Relaxed structures: Ti3Mo2Pt

Hydrostatic pressure was applied to Ti3Mo2Pt. The atoms and the lattice relaxed at each pressure.

Ti3Mo2Pt (P4/mmm), relaxed in TM (VASP):
{"group": "P4/mmm", "cell": {"a": 3.17, "c": 9.293}, "sites": [["Mo", "2h", 0.5, 0.5, 0.1685], ["Pt", "1d", 0.5, 0.5, 0.5], ["Ti", "1a", 0, 0, 0], ["Ti", "2g", 0, 0, 0.3306]]}

Ti3Mo2Pt (P4/mmm), relaxed in HISS (our DFT code):
{"group": "P4/mmm", "cell": {"a": 3.154, "c": 9.303}, "sites": [["Mo", "2h", 0.5, 0.5, 0.1689], ["Pt", "1d", 0.5, 0.5, 0.5], ["Ti", "1a", 0, 0, 0], ["Ti", "2g", 0, 0, 0.3276]]}

Ti3Mo2Pt (P4/mmm), at 2 GPa, relaxed in r2SCAN (our DFT code):
{"group": "P4/mmm", "cell": {"a": 3.165, "c": 9.281}, "sites": [["Mo", "2h", 0.5, 0.5, 0.1685], ["Pt", "1d", 0.5, 0.5, 0.5], ["Ti", "1a", 0, 0, 0], ["Ti", "2g", 0, 0, 0.33]]}

Ti3Mo2Pt (P4/mmm), at 2 GPa, relaxed in PBEsol (our DFT code):
{"group": "P4/mmm", "cell": {"a": 3.14, "c": 9.212}, "sites": [["Mo", "2h", 0.5, 0.5, 0.1683], ["Pt", "1d", 0.5, 0.5, 0.5], ["Ti", "1a", 0, 0, 0], ["Ti", "2g", 0, 0, 0.33]]}

Ti3Mo2Pt (P4/mmm), at 2 GPa, relaxed in TM (VASP):
{"group": "P4/mmm", "cell": {"a": 3.159, "c": 9.257}, "sites": [["Mo", "2h", 0.5, 0.5, 0.1686], ["Pt", "1d", 0.5, 0.5, 0.5], ["Ti", "1a", 0, 0, 0], ["Ti", "2g", 0, 0, 0.3312]]}

Ti3Mo2Pt (P4/mmm), at 2 GPa, relaxed in HSE06 (our DFT code):
{"group": "P4/mmm", "cell": {"a": 3.151, "c": 9.278}, "sites": [["Mo", "2h", 0.5, 0.5, 0.169], ["Pt", "1d", 0.5, 0.5, 0.5], ["Ti", "1a", 0, 0, 0], ["Ti", "2g", 0, 0, 0.3282]]}

Ti3Mo2Pt (P4/mmm), at 2 GPa, relaxed in HISS (our DFT code):
{"group": "P4/mmm", "cell": {"a": 3.144, "c": 9.275}, "sites": [["Mo", "2h", 0.5, 0.5, 0.1688], ["Pt", "1d", 0.5, 0.5, 0.5], ["Ti", "1a", 0, 0, 0], ["Ti", "2g", 0, 0, 0.3277]]}

Ti3Mo2Pt (P4/mmm), at 4 GPa, relaxed in r2SCAN (our DFT code):
{"group": "P4/mmm", "cell": {"a": 3.154, "c": 9.253}, "sites": [["Mo", "2h", 0.5, 0.5, 0.1684], ["Pt", "1d", 0.5, 0.5, 0.5], ["Ti", "1a", 0, 0, 0], ["Ti", "2g", 0, 0, 0.33]]}

Ti3Mo2Pt (P4/mmm), at 4 GPa, relaxed in PBEsol (our DFT code):
{"group": "P4/mmm", "cell": {"a": 3.129, "c": 9.186}, "sites": [["Mo", "2h", 0.5, 0.5, 0.1683], ["Pt", "1d", 0.5, 0.5, 0.5], ["Ti", "1a", 0, 0, 0], ["Ti", "2g", 0, 0, 0.33]]}

Ti3Mo2Pt (P4/mmm), at 4 GPa, relaxed in TM (VASP):
{"group": "P4/mmm", "cell": {"a": 3.148, "c": 9.234}, "sites": [["Mo", "2h", 0.5, 0.5, 0.1685], ["Pt", "1d", 0.5, 0.5, 0.5], ["Ti", "1a", 0, 0, 0], ["Ti", "2g", 0, 0, 0.3309]]}

Ti3Mo2Pt (P4/mmm), at 4 GPa, relaxed in HSE06 (our DFT code):
{"group": "P4/mmm", "cell": {"a": 3.141, "c": 9.251}, "sites": [["Mo", "2h", 0.5, 0.5, 0.1689], ["Pt", "1d", 0.5, 0.5, 0.5], ["Ti", "1a", 0, 0, 0], ["Ti", "2g", 0, 0, 0.3283]]}

Ti3Mo2Pt (P4/mmm), at 4 GPa, relaxed in HISS (our DFT code):
{"group": "P4/mmm", "cell": {"a": 3.134, "c": 9.25}, "sites": [["Mo", "2h", 0.5, 0.5, 0.1688], ["Pt", "1d", 0.5, 0.5, 0.5], ["Ti", "1a", 0, 0, 0], ["Ti", "2g", 0, 0, 0.3278]]}

Ti3Mo2Pt (P4/mmm), at 6 GPa, relaxed in r2SCAN (our DFT code):
{"group": "P4/mmm", "cell": {"a": 3.144, "c": 9.226}, "sites": [["Mo", "2h", 0.5, 0.5, 0.1684], ["Pt", "1d", 0.5, 0.5, 0.5], ["Ti", "1a", 0, 0, 0], ["Ti", "2g", 0, 0, 0.33]]}

Ti3Mo2Pt (P4/mmm), at 6 GPa, relaxed in PBEsol (our DFT code):
{"group": "P4/mmm", "cell": {"a": 3.119, "c": 9.161}, "sites": [["Mo", "2h", 0.5, 0.5, 0.1682], ["Pt", "1d", 0.5, 0.5, 0.5], ["Ti", "1a", 0, 0, 0], ["Ti", "2g", 0, 0, 0.33]]}

Ti3Mo2Pt (P4/mmm), at 6 GPa, relaxed in TM (VASP):
{"group": "P4/mmm", "cell": {"a": 3.138, "c": 9.209}, "sites": [["Mo", "2h", 0.5, 0.5, 0.1684], ["Pt", "1d", 0.5, 0.5, 0.5], ["Ti", "1a", 0, 0, 0], ["Ti", "2g", 0, 0, 0.3308]]}

Ti3Mo2Pt (P4/mmm), at 6 GPa, relaxed in HSE06 (our DFT code):
{"group": "P4/mmm", "cell": {"a": 3.131, "c": 9.224}, "sites": [["Mo", "2h", 0.5, 0.5, 0.1689], ["Pt", "1d", 0.5, 0.5, 0.5], ["Ti", "1a", 0, 0, 0], ["Ti", "2g", 0, 0, 0.3284]]}

Ti3Mo2Pt (P4/mmm), at 6 GPa, relaxed in HISS (our DFT code):
{"group": "P4/mmm", "cell": {"a": 3.124, "c": 9.226}, "sites": [["Mo", "2h", 0.5, 0.5, 0.1688], ["Pt", "1d", 0.5, 0.5, 0.5], ["Ti", "1a", 0, 0, 0], ["Ti", "2g", 0, 0, 0.3279]]}
